Crystal record: BaCd2SbBi (P3m1)

The starting structure is that of BaMg2Sb2 (P-3m1), with half of the Sb replaced by Bi and Mg replaced by Cd in one ordered arrangement.

The geometry is from PBE (VASP, 450 eV cutoff) under symmetry constraints. Values from the machine-learned potential SevenNet-l3i5 follow a separate relaxation.

Computing times, on virtual CPUs of a shared server
Method | k-points | One run
PBE (VASP) | 9×9×5 | 2.6 min on 1 CPU
SevenNet-l3i5 | n/a | under 1 s on 1 CPU
One run is the wall time to compute the 5-atom cell from scratch, at fixed geometry with those k-points, plus any analysis of its bands, orbitals and charges, which differs between methods.

The density of states is a broadened average over interpolated bands, and can be 20% or more from the value at the Fermi level itself. The orbitals' densities at the program's own Fermi level add up to more than the PBE density of states. Two such values in three are over 10% too low, and some by half.

The crystal is trigonal (P3m1). Its primitive cell in JSON:
{"lattice_angstrom": [[4.9328, 0.0, 0.0], [-2.4664, 4.272, 0.0], [0.0, 0.0, 8.2203]], "species": ["Cd", "Cd", "Sb", "Ba", "Bi"], "fractional": [[0.0, 0.0, 0.3644], [0.6667, 0.3333, 0.628], [0.6667, 0.3333, 0.2624], [0.3333, 0.6667, 0.0054], [0.0, 0.0, 0.7398]]}

Property | PBE | SevenNet-l3i5
Formation energy (eV/atom) | −0.485 | −0.501
Volume per atom (Å³) | 34.65 | 34.85
Bulk modulus (GPa) | n/a | 28
Density of states at E_F (states/eV per atom) | 0.06 | n/a
Highest phonon at Γ (cm⁻¹) | n/a | 107

It has no band gap in PBE, and the states at the Fermi level are mainly Bi p and Sb p.

At 0 K, PBE in the program GPAW finds no imaginary vibration at the zone centre.